Trigonal SrRuIrS6 from first principles

SrRuIrS6 was derived from SrRuIrO6 (P312) by replacing O by S.

How was it computed?
We optimised the atoms and lattice with plane-wave PBEsol in our DFT code, keeping the symmetry. For comparison we relaxed it with the hybrid HSE06 (our DFT code) and the machine-learned potential SevenNet-l3i5.

Computing times, on virtual CPUs of a shared AMD EPYC server
Method | k-points | One run
PBEsol (our DFT code) | 6×6×5 | 28 s on 1 CPU
MGGAC (VASP) | 6×6×5 | not given
HSE06 (our DFT code) | 6×6×5 | 66 s on 4 CPUs
HSE06 (VASP) | 6×6×6 | not given
SevenNet-l3i5 | n/a | under 1 s on 1 CPU
PBEsol+DMFT (w2dynamics) | 8×6×6 | not given
One run is the wall time to compute the 9-atom cell from scratch, at fixed geometry with those k-points, plus any analysis of its bands, orbitals and charges, which differs between methods. HSE06 (VASP) takes its exact exchange from every second k-point along each axis. DMFT's k-points and times are for primitive cells, which can have fewer atoms, and one run covers its bands and all the iterations of its loop.

The cell's proportions changed by 36% as it relaxed. A machine-learned potential finds that this structure, once disturbed, distorts and gains at least 43 meV per atom. PBEsol: This metal's shear constants change too much with the k-mesh or smearing to give. The formation energy's elemental references include the S8 molecule. HSE06 tends to make a metal's bands too wide and its moments too large, so a GGA is often nearer to measurement. The density of states is a broadened average over interpolated bands, and can be 20% or more from the value at the Fermi level itself.

Where are the atoms?
Trigonal, P312 (No. 149), with a = 6.533 Å, c = 4.680 Å
S 6l (0.0009, 0.5989, 0.228)
Sr 1a (0, 0, 0)
Ru 1d (1/3, 2/3, 1/2)
Ir 1f (2/3, 1/3, 1/2)

What is known of its stability?
At 0 K, PBEsol finds it unstable, with imaginary vibration at the zone centre (down to 81i cm⁻¹).

What does the calculation predict?
Property | PBEsol | HSE06 | SevenNet-l3i5
Formation energy (eV/atom) | −0.574 | −0.558 | −0.544
Volume per atom (Å³) | 19.22 | 19.03 | 19.74
Bulk modulus (GPa) | 64 | 104 | 95
Density of states at E_F (states/eV per atom) | 0.54 | 0.20 | n/a
Highest phonon at Γ (cm⁻¹) | 358 | 385 | 359

It has no band gap in PBEsol, and the states at the Fermi level are mainly S p and Ru d. It has none in HSE06 either. Local-orbital optB88-vdW in the program SIESTA disagrees on the formation energy, giving −0.787 eV/atom. r2SCAN in our DFT code has no result, as it relaxes the crystal to another structure. Dynamical mean-field theory (PBEsol+DMFT in w2dynamics; U = 4.8 eV and J = 0.62 eV on Ru d; a static U of 3 eV on S p) describes the paramagnet at 600 K. Such results depend on U and J, and some true Mott insulators stay metals. The paramagnet is a Fermi liquid. It has a mass enhancement of 1.0 and no large unscreened d moment.